Relaxed structures: WS2

In WS2, every S atom was replaced by O, Se or Te. Each began in the structure of WS2, and the atoms and the lattice relaxed within its symmetry.

WS2 (P63/mmc), relaxed in LDA (VASP):
{"group": "P6_3/mmc", "cell": {"a": 3.132, "c": 12.167}, "sites": [["S", "4f", "1/3", "2/3", 0.6213], ["W", "2c", "1/3", "2/3", 0.25]]}

WS2 (P63/mmc), relaxed in r2SCAN+rVV10+SOC (our DFT code):
{"group": "P6_3/mmc", "cell": {"a": 3.169, "c": 12.49}, "sites": [["S", "4f", "1/3", "2/3", 0.6249], ["W", "2c", "1/3", "2/3", 0.25]]}

WO2 (P63/mmc), relaxed in r2SCAN+rVV10 (our DFT code):
{"group": "P6_3/mmc", "cell": {"a": 2.81, "c": 9.938}, "sites": [["O", "4f", "1/3", "2/3", 0.6267], ["W", "2c", "1/3", "2/3", 0.25]]}

WO2 (P63/mmc), relaxed in LDA (VASP):
{"group": "P6_3/mmc", "cell": {"a": 2.806, "c": 9.899}, "sites": [["O", "4f", "1/3", "2/3", 0.6265], ["W", "2c", "1/3", "2/3", 0.25]]}

WO2 (P63/mmc), relaxed in r2SCAN+rVV10+SOC (our DFT code):
{"group": "P6_3/mmc", "cell": {"a": 2.81, "c": 9.938}, "sites": [["O", "4f", "1/3", "2/3", 0.6267], ["W", "2c", "1/3", "2/3", 0.25]]}

WTe2 (P63/mmc), relaxed in LDA (VASP):
{"group": "P6_3/mmc", "cell": {"a": 3.482, "c": 13.846}, "sites": [["Te", "4f", "1/3", "2/3", 0.6193], ["W", "2c", "1/3", "2/3", 0.25]]}

WTe2 (P63/mmc), relaxed in optB88-vdW (CP2K):
{"group": "P6_3/mmc", "cell": {"a": 3.614, "c": 14.471}, "sites": [["Te", "4f", "1/3", "2/3", 0.6243], ["W", "2c", "1/3", "2/3", 0.25]]}

WSe2 (P63/mmc), held on the lattice of WS2, relaxed in r2SCAN+rVV10 (our DFT code):
{"group": "P6_3/mmc", "cell": {"a": 3.17, "c": 12.492}, "sites": [["Se", "4f", "1/3", "2/3", 0.614], ["W", "2c", "1/3", "2/3", 0.25]]}

WSe2 (P63/mmc), held on the lattice of WS2, relaxed in LDA (VASP):
{"group": "P6_3/mmc", "cell": {"a": 3.132, "c": 12.168}, "sites": [["Se", "4f", "1/3", "2/3", 0.6099], ["W", "2c", "1/3", "2/3", 0.25]]}

WSe2 (P63/mmc), held on the lattice of WS2, relaxed in r2SCAN+rVV10+SOC (our DFT code):
{"group": "P6_3/mmc", "cell": {"a": 3.169, "c": 12.49}, "sites": [["Se", "4f", "1/3", "2/3", 0.614], ["W", "2c", "1/3", "2/3", 0.25]]}
